Relaxed structures: SiC

In SiC, one Si atom in 16 (site 2 of 2) was replaced by Al or Sb. All runs used one cell of 32 atoms, in which the atoms and the lattice relaxed.

Al substituting for Si (site 2 of 2) in SiC (P63mc), 1 in 16, relaxed in PBE (GPAW):
{"group": "P3m1", "cell": {"a": 6.214, "c": 10.211}, "sites": [["Al", "1a", 0, 0, 0.685], ["C", "1a", 0, 0, 0.0006], ["C", "1a", 0, 0, 0.4916], ["C", "1b", "1/3", "2/3", 0.7508], ["C", "1c", "2/3", "1/3", 0.2501], ["C", "3d", 0.0003, 0.5001, 0.5004], ["C", "3d", 0.0006, 0.5003, 0.0019], ["C", "3d", 0.1674, 0.3347, 0.249], ["C", "3d", 0.3465, 0.1732, 0.7539], ["Si", "1a", 0, 0, 0.1883], ["Si", "1b", "1/3", "2/3", 0.9385], ["Si", "1c", "2/3", "1/3", 0.438], ["Si", "3d", 0.0006, 0.5003, 0.188], ["Si", "3d", 0.166, 0.3321, 0.4365], ["Si", "3d", 0.3355, 0.1678, 0.9378], ["Si", "3d", 0.5004, 0.0009, 0.6875]]}

Sb substituting for Si (site 2 of 2) in SiC (P63mc), 1 in 16, relaxed in PBE (GPAW):
{"group": "P3m1", "cell": {"a": 6.267, "c": 10.229}, "sites": [["C", "1a", 0, 0, 0.4823], ["C", "1a", 0, 0, 0.9987], ["C", "1b", "1/3", "2/3", 0.7512], ["C", "1c", "2/3", "1/3", 0.2498], ["C", "3d", 0.0009, 0.5005, 0.0022], ["C", "3d", 0.1674, 0.3349, 0.248], ["C", "3d", 0.3582, 0.1791, 0.756], ["C", "3d", 0.5002, 0.0004, 0.5002], ["Sb", "1a", 0, 0, 0.6859], ["Si", "1a", 0, 0, 0.1877], ["Si", "1b", "1/3", "2/3", 0.94], ["Si", "1c", "2/3", "1/3", 0.4373], ["Si", "3d", 0.0002, 0.5001, 0.1881], ["Si", "3d", 0.0019, 0.5009, 0.6873], ["Si", "3d", 0.1693, 0.3385, 0.4336], ["Si", "3d", 0.3381, 0.1691, 0.9429]]}
